Computed properties of Zr2I2BrCl (P1)

Zr2I2BrCl was derived from ZrICl (C2/m) by rearranging the Cl and I atoms into a pattern of space group Cm, then replacing 50% of the Cl by Br in an ordered pattern.

Our DFT code relaxed the cell in r2SCAN+D3(BJ), with our DFT code's soft PAW datasets, plane waves to 500 eV, Gaussian smearing of 0.02 eV. A copy was also relaxed with the hybrid HSE06+D3(BJ) (our DFT code) and rVV10 (our DFT code).

Computing times, on virtual CPUs of a shared AMD EPYC server
Method | k-points | One run
r2SCAN+D3(BJ) (our DFT code) | 4×4×3 | 2.7 min on 1 CPU
rVV10 (our DFT code) | 4×4×3 | 82 s on 1 CPU
r2SCAN+D3(BJ)-ATM (our DFT code) | 4×4×3 | 1.7 min on 1 CPU
DD-RSH-CAM (VASP) | 2×2×2 | not given
HSE06+D3(BJ) (our DFT code) | 2×2×2 | 89 s on 1 CPU
One run is the wall time to compute the 12-atom cell from scratch, at fixed geometry with those k-points, plus any analysis of its bands, orbitals and charges, which differs between methods. One run of DD-RSH-CAM (VASP) leaves out the run for its permittivity. Semilocal runs correct the energies, forces and stresses of HSE06+D3(BJ) (our DFT code) for a coarse k-mesh, and a single run's time leaves them out.

Spin-orbit coupling is left out of the properties listed below, though the crystal holds I. The formation energy's elemental references include the Br2 molecule and the I2 molecule. HSE06+D3(BJ) (our DFT code): In tests on layered crystals, this functional made a layer's own lattice about 1% too small, and put the layers about 3% too close. The HSE06+D3(BJ) k-mesh is coarse, which can put its gap about 0.05 eV off.

The crystal is triclinic (P1). Its primitive cell in fractional coordinates:
a, b, c = 7.189, 7.473, 7.716 Å; α, β, γ = 89.6°, 103.42°, 118.75°
Br 0.0209 0.894 0.297
Br 0.5027 0.6223 0.7681
Cl 0.5304 0.8961 0.3274
Cl 0.9945 0.618 0.7425
I 0.489 0.1109 0.7379
I 0.9904 0.1106 0.7384
I 0.4865 0.3722 0.1994
I 0.9873 0.3755 0.1973
Zr 0.7769 0.306 0.493
Zr 0.2762 0.3069 0.4933
Zr 0.723 0.6935 0.503
Zr 0.2222 0.694 0.5028

At 0 K, rVV10 finds no imaginary vibration at the zone centre.

Property | r2SCAN+D3(BJ) | HSE06+D3(BJ) | rVV10
Band gap (eV) | 0.44 | 0.79 | 0.34
Formation energy (eV/atom) | −1.536 | −1.537 | −1.422
Volume per atom (Å³) | 29.24 | 27.13 | 29.66
Bulk modulus (GPa) | 25 | n/a | 26
Harmonic-mean hole mass (m_e) | 1.07 | 0.95 | 1.03

In r2SCAN+D3(BJ) the valence edge is mainly Zr d; the conduction edge is mainly Zr d.